Relaxed structures: Ni2ZrTi

Hydrostatic pressure was applied to Ni2ZrTi. The atoms and the lattice relaxed at each pressure.

Ni2ZrTi (C2/m), relaxed in r2SCAN (VASP):
{"group": "C2/m", "cell": {"a": 9.701, "b": 3.124, "c": 7.966, "beta": 90.19}, "sites": [["Ni", "4i", 0.084, 0.5, 0.3654], ["Ni", "4i", 0.0854, 0.5, 0.8851], ["Ti", "4i", 0.1396, 0, 0.1177], ["Zr", "4i", 0.1405, 0, 0.6325]]}

Ni2ZrTi (C2/m), relaxed in PBEsol (VASP):
{"group": "C2/m", "cell": {"a": 9.596, "b": 3.105, "c": 7.929, "beta": 90.2}, "sites": [["Ni", "4i", 0.0836, 0.5, 0.3656], ["Ni", "4i", 0.0852, 0.5, 0.8849], ["Ti", "4i", 0.14, 0, 0.1176], ["Zr", "4i", 0.1412, 0, 0.6324]]}

Ni2ZrTi (C2/m), at 2.5 GPa, relaxed in r2SCAN (VASP):
{"group": "C2/m", "cell": {"a": 9.65, "b": 3.101, "c": 7.938, "beta": 90.18}, "sites": [["Ni", "4i", 0.0842, 0.5, 0.3655], ["Ni", "4i", 0.0856, 0.5, 0.8851], ["Ti", "4i", 0.1399, 0, 0.1178], ["Zr", "4i", 0.1407, 0, 0.6325]]}

Ni2ZrTi (C2/m), at 2.5 GPa, relaxed in PBEsol (VASP):
{"group": "C2/m", "cell": {"a": 9.548, "b": 3.082, "c": 7.904, "beta": 90.19}, "sites": [["Ni", "4i", 0.0837, 0.5, 0.3656], ["Ni", "4i", 0.0854, 0.5, 0.8849], ["Ti", "4i", 0.1403, 0, 0.1177], ["Zr", "4i", 0.1415, 0, 0.6324]]}

Ni2ZrTi (C2/m), at 5 GPa, relaxed in r2SCAN (VASP):
{"group": "C2/m", "cell": {"a": 9.603, "b": 3.08, "c": 7.914, "beta": 90.18}, "sites": [["Ni", "4i", 0.0843, 0.5, 0.3655], ["Ni", "4i", 0.0858, 0.5, 0.8851], ["Ti", "4i", 0.1402, 0, 0.1178], ["Zr", "4i", 0.141, 0, 0.6324]]}

Ni2ZrTi (C2/m), at 5 GPa, relaxed in PBEsol (VASP):
{"group": "C2/m", "cell": {"a": 9.503, "b": 3.06, "c": 7.883, "beta": 90.18}, "sites": [["Ni", "4i", 0.0838, 0.5, 0.3656], ["Ni", "4i", 0.0856, 0.5, 0.8849], ["Ti", "4i", 0.1406, 0, 0.1178], ["Zr", "4i", 0.1419, 0, 0.6323]]}

Ni2ZrTi (C2/m), at 7.5 GPa, relaxed in r2SCAN (VASP):
{"group": "C2/m", "cell": {"a": 9.558, "b": 3.059, "c": 7.893, "beta": 90.17}, "sites": [["Ni", "4i", 0.0844, 0.5, 0.3655], ["Ni", "4i", 0.0859, 0.5, 0.885], ["Ti", "4i", 0.1404, 0, 0.1179], ["Zr", "4i", 0.1413, 0, 0.6323]]}

Ni2ZrTi (C2/m), at 7.5 GPa, relaxed in PBEsol (VASP):
{"group": "C2/m", "cell": {"a": 9.461, "b": 3.038, "c": 7.864, "beta": 90.18}, "sites": [["Ni", "4i", 0.0839, 0.5, 0.3655], ["Ni", "4i", 0.0857, 0.5, 0.8849], ["Ti", "4i", 0.1409, 0, 0.1179], ["Zr", "4i", 0.1422, 0, 0.6322]]}
